Orthorhombic ZrSn5Ga2O2 from first principles

ZrSn5Ga2O2 was built from Zr3GaO (Cmcm) by replacing 83.3% of the Zr by Hf in an ordered pattern, then replacing Hf by Sn.

Method
Structure relaxed by r2SCAN in our DFT code. Relaxed separately: PBEsol (our DFT code).

Computing times, on virtual CPUs of a shared AMD EPYC server
Method | k-points | One run
r2SCAN (our DFT code) | 9×9×4 | 2.4 min on 1 CPU
r2SCAN (VASP) | 9×9×4 | not given
PBEsol (our DFT code) | 9×9×4 | 1.7 min on 1 CPU
r2SCAN+D3(BJ)-ATM (our DFT code) | 9×9×4 | 88 s on 1 CPU
TM (VASP) | 9×9×4 | not given
HSE06 (our DFT code) | 9×9×4 | 73 s on 12 CPUs
HISS (our DFT code) | 9×9×4 | 76 s on 12 CPUs
One run is the wall time to compute the 10-atom cell from scratch, at fixed geometry with those k-points, plus any analysis of its bands, orbitals and charges, which differs between methods.

The cell's proportions changed by 34% as it relaxed. A machine-learned potential finds that this structure, once disturbed, distorts and gains at least 86 meV per atom. The density of states is a broadened average over interpolated bands, and can be 20% or more from the value at the Fermi level itself.

Structure
The crystal is orthorhombic (Amm2). Its primitive cell in POSCAR format:
ZrSn5Ga2O2
1.0
2.2123 -5.2534 0
2.2123 5.2534 0
0 0 8.8739
O Ga Sn Zr
2 2 5 1
Direct
0.0252 0.9748 0.9775
0.0252 0.9748 0.5225
0.2811 0.7189 0.25
0.7346 0.2654 0.75
0.9695 0.0305 0.25
0.6226 0.3774 0.0477
0.3424 0.6576 0.9263
0.3424 0.6576 0.5737
0.6226 0.3774 0.4523
0.0346 0.9654 0.75

Properties
Property | r2SCAN | PBEsol
Formation energy (eV/atom) | −0.438 | −0.544
Volume per atom (Å³) | 20.63 | 20.05
Density of states at E_F (states/eV per atom) | 0.31 | 0.32
Highest phonon at Γ (cm⁻¹) | n/a | 536

It has no band gap in r2SCAN. It has none in HSE06 or HISS either. With 13×13×5 k-points in place of 9×9×4, r2SCAN gives a density of states at E_F of 0.34 states/eV per atom. The machine-learned potential MACE-MPA-0 has no result, as its cell changes shape by over a third as it relaxes.

Stability
At 0 K, PBEsol finds it unstable, with imaginary vibration at the zone centre (down to 142i cm⁻¹).